Tetragonal Ga2Al2PN3 from first principles

Ga2Al2PN3 was built from GaAlP2 (P-4m2; itself made from GaP by substitution) by replacing 75% of the P by N in an ordered pattern.

Method
The geometry is from LDA (VASP, 520 eV cutoff) under symmetry constraints. Values from the machine-learned potential PET-OMat-S follow a separate relaxation.

Computing times, on virtual CPUs of a shared server
Method | k-points | One run
LDA (VASP) | 6×6×6 | 3.1 min on 2 CPUs
PET-OMat-S | n/a | under 1 s on 1 CPU
One run is the wall time to compute the 16-atom cell from scratch, at fixed geometry with those k-points, plus any analysis of its bands, orbitals and charges, which differs between methods.

The formation energy's elemental references include orthorhombic P.

Structure
Tetragonal, I-42m (No. 121), with a = 4.679 Å, c = 18.454 Å
Al 8i (0.269, 0.269, 0.0554)
N 4d (0, 1/2, 1/4), 4e (0, 0, 0.3818), 4c (0, 1/2, 0)
P 4e (0, 0, 0.1274)
Ga 8i (0.218, 0.218, 0.3084)

Al has 3 N at 1.92 to 1.95 and 1 P at 2.22 Å; Ga has 3 N at 1.98 to 1.99 and 1 P at 2.21 Å.

Stability
At 0 K, PET-OMat-S finds no imaginary vibration in a supercell of 64 atoms. Its LDA energy of mixing from GaAlP2 and GaAlN2 in the P-4m2 structure is +211 meV/atom.

Properties
Band gap (eV): LDA gives 0.68
Formation energy (eV/atom): LDA gives −0.862, PET-OMat-S gives −0.658
Volume per atom (Å³): LDA gives 12.63, PET-OMat-S gives 13.26
Bulk modulus (GPa): PET-OMat-S gives 138
Harmonic-mean electron mass (m_e): LDA gives 0.171
Harmonic-mean hole mass (m_e): LDA gives 0.67

In LDA the gap is indirect; the valence edge is mainly P p and N p.